Computed properties of Pu4BiP3 (Pm-3m)

This crystal was modelled from PuBi (Fm-3m) by replacing 75% of the Bi by Sb in an ordered pattern, then replacing Sb by P.

We optimised the atoms and lattice with plane-wave PBEsol in our DFT code, keeping the symmetry. We then ran the hybrid HSE06 (our DFT code) on the result.

Computing times, on virtual CPUs of a shared AMD EPYC server
Method | k-points | One run
PBEsol (our DFT code) | 6×6×6 | 1.7 min on 1 CPU
v2-sregTM (VASP) | 6×6×6 | not given
HSE06 (our DFT code) | 5×5×5 | 1.9 min on 16 CPUs
One run is the wall time to compute the 8-atom cell from scratch, at fixed geometry with those k-points, plus any analysis of its bands, orbitals and charges, which differs between methods.

The formation energy's elemental references include orthorhombic P. In compounds of U, Np and Pu the orbital moment opposes the spin and is usually the larger, so a spin moment doesn't compare with a measured moment. Several 5f metals to which DFT gives moments, such as δ-Pu and UAl2, really have no magnetic order. Spin-orbit coupling is left out of the properties listed below, though it is strong in a 5f shell. Energies that count from Pu use its fcc form with parallel spins, and not the stable α phase. PBEsol: Without a Hubbard U, the 5f levels lie too near the Fermi level, and PBEsol's volumes for magnetic 5f compounds are typically 4 to 5% below the measured ones. HSE06: A partly filled 5f shell can settle in one of several states, which need not be the lowest, nor the same in every cell. HSE06 tends to make a metal's bands too wide and its moments too large, so a GGA is often nearer to measurement. Bulk Pu4BiP3 was computed with parallel spins. At its relaxed geometry under PBEsol, the lower of two antiparallel starts ends about 60 meV per magnetic atom higher, and no other order was tried.

The crystal is cubic (Pm-3m). Its primitive cell in JSON:
{"lattice_angstrom": [[0.0, 5.7956, 0.0], [0.0, 0.0, 5.7956], [5.7956, 0.0, 0.0]], "species": ["P", "P", "P", "Bi", "Pu", "Pu", "Pu", "Pu"], "fractional": [[0.5, 0.5, 0.5], [0.0, 0.5, 0.0], [0.0, 0.0, 0.5], [0.5, 0.0, 0.0], [0.0, 0.0, 0.0], [0.0, 0.5, 0.5], [0.5, 0.0, 0.5], [0.5, 0.5, 0.0]]}

Method | Formation energy (eV/atom) | Spin moment per atom (μB) | Volume per atom (Å³) | Bulk modulus (GPa)
PBEsol | −0.931 | 2.49 | 24.33 | 81
HSE06 | n/a | 2.49 | n/a | n/a

It has no band gap in PBEsol, and the states at the Fermi level are mainly Pu f. It has none in HSE06 either. rVV10 in our DFT code disagrees on the volume per atom, giving 26.44 Å³. PBEsol+SOC in the program VASP has no result, as its spins turn away from the axis along which they started. r2SCAN in our DFT code has no result, as its electronic state failed the program's own checks.

At 0 K, the machine-learned potential PET-OMat-S finds no imaginary vibration in a supercell of 64 atoms.